Relaxed structures: In5GaNAs5

One point defect at a time was put into In5GaNAs5: As vacancy (site 4 of 5); In vacancy (site 3 of 5); Ga-on-In antisite (site 5 of 5). The perfect cell has 24 atoms. Its lattice was held, and the atoms relaxed.

In5GaNAs5 (started in P1), relaxed in r2SCAN:
{"group": "Cm", "cell": {"a": 21.541, "b": 4.124, "c": 7.172, "beta": 109.39}, "sites": [["As", "2a", 0.1706, 0, 0.5091], ["As", "2a", 0.1729, 0.5, 0.9946], ["As", "2a", 0.3378, 0.5, 0.505], ["As", "2a", 0.4903, 0, 0.4992], ["As", "2a", 0.4958, 0.5, 0.9902], ["Ga", "2a", 0.4567, 0.5, 0.6303], ["In", "2a", 0.1181, 0.5, 0.6135], ["In", "2a", 0.1274, 0, 0.1274], ["In", "2a", 0.3001, 0, 0.6721], ["In", "2a", 0.3031, 0.5, 0.1018], ["In", "2a", 0.4423, 0, 0.1072], ["N", "2a", 0.3341, 0, 0.9996]]}

In5GaNAs5 (P1), relaxed in PBEsol:
24
Lattice="0 8.205 0 2.3849 4.1025 -6.7464 -10.7439 -2.0513 -0.0042" pbc="T T T"
As 2.304 4.103 -6.735
As 2.304 8.205 -6.735
In -5.918 6.154 -5.891
In -5.918 10.256 -5.891
As -1.52 4.102 -5.596
As -1.52 8.204 -5.596
Ga 0.776 4.103 -4.845
Ga 0.776 8.206 -4.845
As -5.475 4.103 -4.37
As -5.475 8.205 -4.37
As 1.018 6.155 -3.5
As 1.018 10.257 -3.5
In -3.04 4.103 -3.328
In -3.04 8.205 -3.328
In -7.316 0 -2.554
In -7.316 4.102 -2.554
N -2.774 2.051 -2.239
N -2.774 6.154 -2.239
In -0.711 2.051 -1.502
In -0.711 6.154 -1.502
As -6.67 2.051 -1.136
As -6.67 6.154 -1.136
In -4.116 2.05 -0.489
In -4.116 6.153 -0.489

In5GaNAs5 (started in P1), relaxed in r2SCAN+rVV10:
{"group": "Cm", "cell": {"a": 21.459, "b": 4.105, "c": 7.143, "beta": 109.39}, "sites": [["As", "2a", 0.1707, 0, 0.509], ["As", "2a", 0.1732, 0.5, 0.994], ["As", "2a", 0.3377, 0.5, 0.5046], ["As", "2a", 0.49, 0, 0.4991], ["As", "2a", 0.4961, 0.5, 0.9908], ["Ga", "2a", 0.4567, 0.5, 0.6308], ["In", "2a", 0.1178, 0.5, 0.6126], ["In", "2a", 0.1277, 0, 0.1272], ["In", "2a", 0.3001, 0, 0.6725], ["In", "2a", 0.3033, 0.5, 0.1018], ["In", "2a", 0.4423, 0, 0.1074], ["N", "2a", 0.334, 0, 0.0002]]}

In5GaNAs5 (started in P1), relaxed in r2SCANh:
{"group": "Cm", "cell": {"a": 21.484, "b": 4.111, "c": 7.151, "beta": 109.38}, "sites": [["As", "2a", 0.1707, 0, 0.5091], ["As", "2a", 0.173, 0.5, 0.9946], ["As", "2a", 0.3379, 0.5, 0.5049], ["As", "2a", 0.4905, 0, 0.499], ["As", "2a", 0.4959, 0.5, 0.9905], ["Ga", "2a", 0.4569, 0.5, 0.6303], ["In", "2a", 0.1183, 0.5, 0.6134], ["In", "2a", 0.1275, 0, 0.1275], ["In", "2a", 0.3001, 0, 0.6721], ["In", "2a", 0.3031, 0.5, 0.1018], ["In", "2a", 0.4423, 0, 0.1072], ["N", "2a", 0.3341, 0, 0.9995]]}

In5GaNAs5 (P1), relaxed in HSE06:
24
Lattice="0 8.2485 0 2.3952 4.1242 -6.758 -10.7786 -2.0621 -0.0001" pbc="T T T"
As 2.305 4.124 -6.753
As 2.305 8.248 -6.753
In -5.94 6.186 -5.898
In -5.94 10.31 -5.898
As -1.511 4.124 -5.605
As -1.511 8.249 -5.605
Ga 0.788 4.124 -4.842
Ga 0.788 8.248 -4.842
As -5.499 4.124 -4.385
As -5.499 8.248 -4.385
As 1.035 6.186 -3.497
As 1.035 10.31 -3.497
In -3.061 4.125 -3.35
In -3.061 8.249 -3.35
In -7.326 0.001 -2.545
In -7.326 4.125 -2.545
N -2.782 2.062 -2.236
N -2.782 6.186 -2.236
In -0.715 2.062 -1.505
In -0.715 6.186 -1.505
As -6.695 2.063 -1.134
As -6.695 6.187 -1.134
In -4.133 2.062 -0.487
In -4.133 6.187 -0.487

A neutral As vacancy (site 4 of 5) in In5GaNAs5 (P1), 24-atom cell, spin-polarized, relaxed in r2SCAN:
23
Lattice="0 8.2488 0 2.3938 4.1244 -6.7606 -10.7768 -2.0622 -0.0017" pbc="T T T"
In -5.918 6.21 -5.921
In -5.907 10.278 -5.908
As -1.576 8.231 -5.698
Ga 0.722 4.246 -5.02
Ga 0.719 8.288 -4.91
As -5.407 4.119 -4.437
As -5.503 8.243 -4.373
As 0.936 2.17 -3.652
As 1.034 6.218 -3.559
In -3.027 8.238 -3.361
In -3.267 4.066 -2.866
In -7.406 0.087 -2.598
In -7.234 4.081 -2.567
N -2.785 1.99 -2.164
N -2.79 6.181 -2.194
In -0.681 2.085 -1.558
In -0.697 6.159 -1.535
As -6.724 6.243 -1.195
As -6.588 2.03 -1.091
In -4.124 6.461 -0.431
In -3.976 1.609 -0.282
As -0.062 8.257 -0.076
As -0.074 4.119 -0.001

A neutral As vacancy (site 4 of 5) in In5GaNAs5 (P1), 24-atom cell, spin-polarized, relaxed in PBEsol:
23
Lattice="0 8.205 0 2.3849 4.1025 -6.7464 -10.7439 -2.0513 -0.0042" pbc="T T T"
In -5.894 6.184 -5.915
In -5.878 10.205 -5.891
As -1.585 8.18 -5.68
Ga 0.692 4.245 -5.073
Ga 0.718 8.249 -4.898
As -5.4 4.095 -4.432
As -5.493 8.189 -4.339
As 0.926 2.186 -3.675
As 1.023 6.181 -3.558
In -3.018 8.188 -3.345
In -3.303 4.032 -2.823
In -7.409 0.115 -2.584
In -7.221 4.057 -2.563
N -2.771 1.974 -2.158
N -2.788 6.135 -2.183
In -0.665 2.077 -1.577
In -0.697 6.118 -1.536
As -6.704 6.222 -1.198
As -6.533 2.028 -1.074
In -4.111 6.419 -0.416
In -3.921 1.591 -0.259
As -0.036 8.213 -0.102
As -0.066 4.091 -0.002

A neutral As vacancy (site 4 of 5) in In5GaNAs5 (P1), 24-atom cell, spin-polarized, relaxed in r2SCAN+rVV10:
23
Lattice="0 8.2092 0 2.384 4.1046 -6.7337 -10.7355 -2.0523 -0.0026" pbc="T T T"
As 2.318 8.2 -6.733
In -5.887 6.179 -5.902
In -5.895 10.219 -5.886
As -1.569 8.185 -5.659
Ga 0.615 4.289 -5.062
Ga 0.728 8.271 -4.876
As -5.367 4.091 -4.426
As -5.482 8.198 -4.348
As 0.915 2.214 -3.672
As 1.042 6.202 -3.543
In -3.022 8.188 -3.332
In -3.242 4.021 -2.856
In -7.401 0.113 -2.598
In -7.192 4.048 -2.56
N -2.779 6.135 -2.183
N -2.768 1.959 -2.136
In -0.654 2.067 -1.564
In -0.683 6.132 -1.528
As -6.722 6.223 -1.206
As -6.522 2.013 -1.072
In -4.134 6.393 -0.441
In -3.919 1.578 -0.232
As -0.069 8.22 -0.065

A neutral In vacancy (site 3 of 5) in In5GaNAs5 (P1), 24-atom cell, relaxed in r2SCAN:
23
Lattice="0 8.2488 0 2.3938 4.1244 -6.7606 -10.7768 -2.0622 -0.0017" pbc="T T T"
As -8.266 10.304 -6.745
In -5.937 6.196 -5.79
As -1.481 4.11 -5.575
As -1.5 8.266 -5.575
Ga 0.892 4.11 -4.938
Ga 0.826 8.242 -4.857
As -5.52 3.865 -4.541
As -5.528 8.53 -4.542
As 1.051 6.166 -3.498
As 1.065 10.319 -3.496
In -3.125 4.114 -3.354
In -3.15 8.254 -3.362
In -7.246 4.188 -2.555
In -7.241 8.189 -2.551
N -2.796 2.067 -2.232
N -2.834 6.184 -2.246
In -0.725 1.992 -1.495
In -0.757 6.253 -1.499
As -6.718 2.066 -1.11
As -6.878 6.191 -0.861
In -4.138 2.061 -0.486
In -4.231 6.185 -0.535
As -0.068 4.128 -0.018

A neutral In vacancy (site 3 of 5) in In5GaNAs5 (P1), 24-atom cell, relaxed in PBEsol:
23
Lattice="0 8.205 0 2.3849 4.1025 -6.7464 -10.7439 -2.0513 -0.0042" pbc="T T T"
As -8.161 10.239 -6.726
In -5.922 6.164 -5.757
As -1.466 4.085 -5.552
As -1.5 8.23 -5.56
Ga 0.917 4.085 -4.944
Ga 0.832 8.196 -4.847
As -5.517 3.772 -4.574
As -5.531 8.565 -4.581
As 1.051 6.128 -3.485
As 1.07 10.264 -3.484
In -3.17 8.219 -3.362
In -3.134 4.086 -3.35
In -7.205 4.194 -2.554
In -7.199 8.119 -2.551
N -2.787 2.05 -2.227
N -2.847 6.16 -2.25
In -0.725 1.958 -1.488
In -0.774 6.236 -1.499
As -6.696 2.057 -1.109
As -6.908 6.16 -0.78
In -4.123 2.049 -0.483
In -4.244 6.159 -0.543
As -0.057 4.106 -0.032

A neutral In vacancy (site 3 of 5) in In5GaNAs5 (P1), 24-atom cell, relaxed in r2SCAN+rVV10:
23
Lattice="0 8.2092 0 2.384 4.1046 -6.7337 -10.7355 -2.0523 -0.0026" pbc="T T T"
As -8.198 10.251 -6.716
In -5.915 6.166 -5.758
As -1.498 8.227 -5.553
As -1.47 4.088 -5.55
Ga 0.902 4.092 -4.923
Ga 0.824 8.204 -4.839
As -5.502 3.816 -4.54
As -5.515 8.519 -4.543
As 1.049 6.136 -3.483
As 1.065 10.27 -3.483
In -3.148 8.218 -3.352
In -3.117 4.093 -3.343
In -7.212 4.18 -2.544
In -7.207 8.14 -2.54
N -2.785 2.052 -2.227
N -2.834 6.158 -2.244
In -0.721 1.973 -1.489
In -0.762 6.231 -1.493
As -6.692 2.057 -1.105
As -6.878 6.162 -0.82
In -4.122 2.05 -0.482
In -4.228 6.158 -0.534
As -0.064 4.108 -0.025

A neutral Ga-on-In antisite (site 5 of 5) in In5GaNAs5 (P1), 24-atom cell, relaxed in r2SCAN:
24
Lattice="0 8.2488 0 2.3938 4.1244 -6.7606 -10.7768 -2.0622 -0.0017" pbc="T T T"
As 2.284 4.124 -6.756
As 2.297 8.251 -6.752
In -5.946 6.191 -5.91
In -5.95 10.307 -5.915
As -1.524 4.139 -5.604
As -1.479 8.232 -5.581
Ga 0.794 4.145 -4.827
Ga 0.822 8.231 -4.816
As -5.495 8.25 -4.389
As -5.588 4.124 -4.337
As 1.033 10.316 -3.5
In -3.096 4.125 -3.354
As 1.183 6.185 -3.447
In -3.057 8.247 -3.349
Ga -7.281 4.126 -2.553
In -7.319 -0.003 -2.541
N -2.799 2.067 -2.241
N -2.773 6.181 -2.24
In -0.725 2.067 -1.507
In -0.686 6.183 -1.524
As -6.739 2.156 -1.205
As -6.719 6.091 -1.197
In -4.172 2.077 -0.499
In -4.134 6.17 -0.479

A neutral Ga-on-In antisite (site 5 of 5) in In5GaNAs5 (P1), 24-atom cell, relaxed in PBEsol:
24
Lattice="0 8.205 0 2.3849 4.1025 -6.7464 -10.7439 -2.0513 -0.0042" pbc="T T T"
As 2.284 4.103 -6.742
As 2.296 8.207 -6.74
In -5.922 6.157 -5.9
In -5.927 10.253 -5.905
As -1.525 4.117 -5.594
As -1.48 8.187 -5.571
Ga 0.791 4.126 -4.819
Ga 0.82 8.186 -4.809
As -5.483 8.206 -4.374
As -5.574 4.102 -4.324
As 1.021 10.261 -3.493
As 1.171 6.153 -3.437
In -3.088 4.103 -3.345
In -3.049 8.203 -3.34
In -7.307 -0.005 -2.535
Ga -7.268 4.104 -2.548
N -2.791 2.056 -2.242
N -2.766 6.149 -2.24
In -0.725 2.056 -1.505
In -0.687 6.151 -1.521
As -6.713 2.143 -1.204
As -6.691 6.06 -1.195
In -4.156 2.065 -0.503
In -4.116 6.137 -0.481

A neutral Ga-on-In antisite (site 5 of 5) in In5GaNAs5 (P1), 24-atom cell, relaxed in r2SCAN+rVV10:
24
Lattice="0 8.2092 0 2.384 4.1046 -6.7337 -10.7355 -2.0523 -0.0026" pbc="T T T"
As 2.279 4.104 -6.73
As 2.292 8.212 -6.726
In -5.921 6.161 -5.886
In -5.926 10.258 -5.891
As -1.523 4.119 -5.581
As -1.477 8.191 -5.558
Ga 0.79 4.127 -4.81
Ga 0.819 8.19 -4.799
As -5.472 8.21 -4.367
As -5.566 4.104 -4.316
As 1.025 10.266 -3.488
As 1.178 6.156 -3.434
In -3.084 4.106 -3.338
In -3.044 8.208 -3.333
In -7.297 -0.004 -2.53
Ga -7.257 4.106 -2.544
N -2.79 2.057 -2.238
N -2.763 6.152 -2.236
In -0.722 2.057 -1.502
In -0.682 6.154 -1.52
As -6.712 2.146 -1.201
As -6.691 6.061 -1.192
In -4.158 2.066 -0.499
In -4.117 6.14 -0.478

A neutral Ga-on-In antisite (site 5 of 5) in In5GaNAs5 (P1), 24-atom cell, relaxed in r2SCANh:
24
Lattice="0 8.2212 0 2.3872 4.1106 -6.7408 -10.7489 -2.0553 -0.0023" pbc="T T T"
As 2.279 4.11 -6.737
As 2.291 8.223 -6.735
In -5.932 6.168 -5.894
In -5.935 10.274 -5.898
As -1.521 4.125 -5.587
As -1.476 8.205 -5.566
Ga 0.792 4.13 -4.811
Ga 0.821 8.203 -4.8
As -5.481 8.222 -4.379
As -5.574 4.11 -4.324
As 1.032 10.28 -3.486
As 1.179 6.164 -3.435
In -3.09 4.112 -3.346
In -3.052 8.22 -3.343
In -7.298 -0.003 -2.534
Ga -7.262 4.113 -2.543
N -2.792 2.06 -2.235
N -2.766 6.161 -2.234
In -0.723 2.059 -1.503
In -0.685 6.163 -1.52
As -6.72 2.148 -1.201
As -6.7 6.073 -1.193
In -4.162 2.07 -0.498
In -4.124 6.15 -0.478

A neutral Ga-on-In antisite (site 5 of 5) in In5GaNAs5 (P1), 24-atom cell, relaxed in HSE06:
24
Lattice="0 8.2485 0 2.3952 4.1242 -6.758 -10.7786 -2.0621 -0.0001" pbc="T T T"
As 2.289 4.124 -6.757
As 2.3 8.25 -6.754
In -5.945 6.19 -5.908
In -5.948 10.308 -5.912
As -1.525 4.138 -5.603
As -1.482 8.233 -5.582
Ga 0.797 4.144 -4.823
Ga 0.824 8.231 -4.812
As -5.499 8.249 -4.388
As -5.587 4.124 -4.336
As 1.035 10.314 -3.491
In -3.098 4.125 -3.354
As 1.178 6.185 -3.441
In -3.061 8.247 -3.35
In -7.318 -0.003 -2.536
Ga -7.283 4.126 -2.547
N -2.798 2.066 -2.238
N -2.773 6.182 -2.237
In -0.729 2.066 -1.507
In -0.691 6.183 -1.521
As -6.735 2.152 -1.201
As -6.716 6.095 -1.194
In -4.168 2.076 -0.5
In -4.132 6.171 -0.481
